Bi2SeSCl2 (Pmc21)

This crystal was built from BiSCl (Pnma) by replacing 50% of the S by Se in an ordered pattern.

Structure relaxed by PBE+D3(BJ) in the program Quantum ESPRESSO. Also run on that structure: the hybrid HSE06@PBE (GPAW). Relaxed separately: the machine-learned potential MACE-MPA-0+D3(BJ).

Computing times, on virtual CPUs of a shared server
Method | k-points | One run
PBE+D3(BJ) (Quantum ESPRESSO) | 4×7×3 | not given
GLLB-SC (GPAW) | 4×7×3 | 4.7 min on 2 CPUs
HSE06@PBE (GPAW) | 2×4×2 | 4.3 min on 4 CPUs
MACE-MPA-0+D3(BJ) | n/a | under 1 s on 1 CPU
One run is the wall time to compute the 12-atom cell from scratch, at fixed geometry with those k-points, plus any analysis of its bands, orbitals and charges, which differs between methods.

The HSE06@PBE k-mesh misses a band edge, which was reached by a step of 0.12 eV along the PBE+D3(BJ) bands. Spin-orbit coupling is left out of the properties listed below, though the crystal holds Bi. The formation energy's elemental references include the S8 molecule.

data_Bi2SeSCl2
_symmetry_space_group_name_H-M 'Pmc21'
_symmetry_Int_Tables_number 26
_cell_length_a 4.007
_cell_length_b 10.498
_cell_length_c 7.574
_cell_angle_alpha 90
_cell_angle_beta 90
_cell_angle_gamma 90
loop_
_atom_site_label
_atom_site_fract_x
_atom_site_fract_y
_atom_site_fract_z
Se1 0 0.2985 0.298
S1 0.5 0.2043 0.6893
Cl1 0.5 0.5446 0.478
Cl2 0 0.0472 0.0289
Bi1 0.5 0.1151 0.3614
Bi2 0 0.6231 0.1444

At 0 K, MACE-MPA-0+D3(BJ) finds no imaginary vibration in a supercell of 24 atoms.

Method | Band gap (eV) | Formation energy (eV/atom) | Volume per atom (Å³) | Bulk modulus (GPa)
PBE+D3(BJ) | 1.70 | −0.756 | 26.55 | n/a
HSE06@PBE | 2.31 | n/a | n/a | n/a
MACE-MPA-0+D3(BJ) | n/a | −0.820 | 27.31 | 26

In PBE+D3(BJ) the gap is indirect; the valence edge is mainly Se p and S p; the conduction edge is mainly Bi p. GLLB-SC in the program GPAW disagrees on the band gap, giving 2.95 eV.